TaB2 (P63/mmc)

TaB2 was modelled from WB2 (P63/mmc) by replacing W by Ta.

We optimised the atoms and lattice with plane-wave PBE in GPAW, keeping the symmetry. For comparison we relaxed it with the machine-learned potential MACE-MPA-0.

Computing times, on virtual CPUs of a shared server
Method | k-points | One run
PBE (GPAW) | 11×11×2 | 88 s on 2 CPUs
r2SCAN (VASP) | 11×11×2 | not given
MACE-MPA-0 | n/a | under 1 s on 1 CPU
One run is the wall time to compute the 12-atom cell from scratch, at fixed geometry with those k-points, plus any analysis of its bands, orbitals and charges, which differs between methods.

The density of states is a broadened average over interpolated bands, and can be 20% or more from the value at the Fermi level itself.

data_TaB2
_symmetry_space_group_name_H-M 'P63/mmc'
_symmetry_Int_Tables_number 194
_cell_length_a 3.05
_cell_length_b 3.05
_cell_length_c 14.65
_cell_angle_alpha 90
_cell_angle_beta 90
_cell_angle_gamma 120
loop_
_atom_site_label
_atom_site_fract_x
_atom_site_fract_y
_atom_site_fract_z
B1 0.6667 0.3333 0.0198
B2 0 0 0.25
B3 0.6667 0.3333 0.25
Ta1 0.3333 0.6667 0.1349

Property | PBE | MACE-MPA-0
Formation energy (eV/atom) | −0.668 | −0.677
Volume per atom (Å³) | 9.83 | 9.74
Bulk modulus (GPa) | n/a | 338
Density of states within 0.4 eV of E_F (states/eV per atom) | 0.10 | n/a

It has no band gap in PBE, and the states at the Fermi level are mainly Ta d.

A sample of this composition has been made, with a cell that fits P6/mmm (Gasparov et al., 2001).

At 0 K, MACE-MPA-0 finds no imaginary vibration in a supercell of 48 atoms.